Zr2AuCuSi4 (P-4m2)

The starting structure is that of ZrCuSi2 (P4/nmm), with 1/2 of the Cu replaced by Au in one ordered arrangement.

Structure relaxed by PBEsol in our DFT code. Relaxed separately: the machine-learned potential PET-MAD-S 1.6.

Computing times, on virtual CPUs of a shared Intel Xeon (Granite Rapids) server
Method | k-points | One run
PBEsol (our DFT code) | 9×9×4 | 78 s on 1 CPU
r2SCAN (VASP) | 9×9×4 | not given
PET-MAD-S 1.6 | n/a | under 1 s on 1 CPU
One run is the wall time to compute the 8-atom cell from scratch, at fixed geometry with those k-points, plus any analysis of its bands, orbitals and charges, which differs between methods.

The density of states is a broadened average over interpolated bands, and can be 20% or more from the value at the Fermi level itself.

data_Zr2AuCuSi4
_symmetry_space_group_name_H-M 'P-4m2'
_symmetry_Int_Tables_number 115
_cell_length_a 3.726
_cell_length_b 3.726
_cell_length_c 9.14
_cell_angle_alpha 90
_cell_angle_beta 90
_cell_angle_gamma 90
loop_
_atom_site_label
_atom_site_fract_x
_atom_site_fract_y
_atom_site_fract_z
Si1 0 0.5 0.1886
Si2 0.5 0.5 0.5
Si3 0 0 0.5
Cu1 0.5 0.5 0
Zr1 0.5 0 0.2708
Au1 0 0 0

Property | PBEsol | PET-MAD-S 1.6
Formation energy (eV/atom) | −0.584 | −0.503
Volume per atom (Å³) | 15.86 | 16.34
Bulk modulus (GPa) | n/a | 122
Density of states at E_F (states/eV per atom) | 0.42 | n/a

It has no band gap in PBEsol, and the states at the Fermi level are mainly Zr d and Si p.

At 0 K, PET-MAD-S 1.6 finds no imaginary vibration in a supercell of 32 atoms.